Relaxed structures: Nb3Te4

In Nb3Te4, one Te atom in 16 (6-fold site) was replaced by Se or I. All runs used one cell of 28 atoms, in which the atoms and the lattice relaxed.

Se substituting for Te (6-fold site) in Nb3Te4 (P63/m), 1 in 16, relaxed in r2SCAN:
{"group": "P-6", "cell": {"a": 10.777, "c": 7.258}, "sites": [["Nb", "3j", 0.1564, 0.4349, 0], ["Nb", "3k", 0.1511, 0.4321, 0.5], ["Nb", "6l", 0.0548, 0.828, 0.2351], ["Se", "1a", 0, 0, 0], ["Te", "1b", 0, 0, 0.5], ["Te", "2h", "1/3", "2/3", 0.2525], ["Te", "3j", 0.005, 0.605, 0], ["Te", "3k", 0.0077, 0.6165, 0.5], ["Te", "6l", 0.3299, 0.063, 0.2474]]}

Se substituting for Te (6-fold site) in Nb3Te4 (P63/m), 1 in 16, relaxed in PBEsol:
{"group": "P-6", "cell": {"a": 10.608, "c": 7.145}, "sites": [["Nb", "3j", 0.1561, 0.4371, 0], ["Nb", "3k", 0.1505, 0.4345, 0.5], ["Nb", "6l", 0.0531, 0.829, 0.2344], ["Se", "1a", 0, 0, 0], ["Te", "1b", 0, 0, 0.5], ["Te", "2h", "1/3", "2/3", 0.2525], ["Te", "3j", 0.0039, 0.6026, 0], ["Te", "3k", 0.0071, 0.6149, 0.5], ["Te", "6l", 0.3319, 0.0664, 0.2472]]}

Se substituting for Te (6-fold site) in Nb3Te4 (P63/m), 1 in 16, relaxed in HSE06:
{"group": "P-6", "cell": {"a": 10.688, "c": 7.189}, "sites": [["Nb", "3j", 0.1558, 0.435, 0], ["Nb", "3k", 0.1502, 0.4315, 0.5], ["Nb", "6l", 0.055, 0.8281, 0.2356], ["Se", "1a", 0, 0, 0], ["Te", "1b", 0, 0, 0.5], ["Te", "2h", "1/3", "2/3", 0.2527], ["Te", "3j", 0.0056, 0.6045, 0], ["Te", "3k", 0.0082, 0.6155, 0.5], ["Te", "6l", 0.3301, 0.0645, 0.2471]]}

I substituting for Te (6-fold site) in Nb3Te4 (P63/m), 1 in 16, relaxed in r2SCAN:
{"group": "P-6", "cell": {"a": 10.87, "c": 7.334}, "sites": [["I", "1a", 0, 0, 0], ["Nb", "3j", 0.1543, 0.432, 0], ["Nb", "3k", 0.16, 0.4345, 0.5], ["Nb", "6l", 0.0547, 0.817, 0.2648], ["Te", "1b", 0, 0, 0.5], ["Te", "2h", "1/3", "2/3", 0.2477], ["Te", "3j", 0.0062, 0.6105, 0], ["Te", "3k", 0.004, 0.5988, 0.5], ["Te", "6l", 0.3242, 0.0564, 0.2522]]}

I substituting for Te (6-fold site) in Nb3Te4 (P63/m), 1 in 16, relaxed in PBEsol:
{"group": "P-6", "cell": {"a": 10.69, "c": 7.202}, "sites": [["I", "1a", 0, 0, 0], ["Nb", "3j", 0.1543, 0.4337, 0], ["Nb", "3k", 0.1584, 0.4358, 0.5], ["Nb", "6l", 0.0527, 0.818, 0.2597], ["Te", "1b", 0, 0, 0.5], ["Te", "2h", "1/3", "2/3", 0.2483], ["Te", "3j", 0.0051, 0.6059, 0], ["Te", "3k", 0.0033, 0.5984, 0.5], ["Te", "6l", 0.3263, 0.0605, 0.2518]]}

I substituting for Te (6-fold site) in Nb3Te4 (P63/m), 1 in 16, relaxed in HSE06:
{"group": "P-6", "cell": {"a": 10.773, "c": 7.269}, "sites": [["I", "1a", 0, 0, 0], ["Nb", "3j", 0.1534, 0.4316, 0], ["Nb", "3k", 0.1591, 0.4344, 0.5], ["Nb", "6l", 0.0546, 0.8173, 0.2631], ["Te", "1b", 0, 0, 0.5], ["Te", "2h", "1/3", "2/3", 0.2479], ["Te", "3j", 0.0066, 0.6094, 0], ["Te", "3k", 0.0046, 0.5991, 0.5], ["Te", "6l", 0.3247, 0.0579, 0.2523]]}
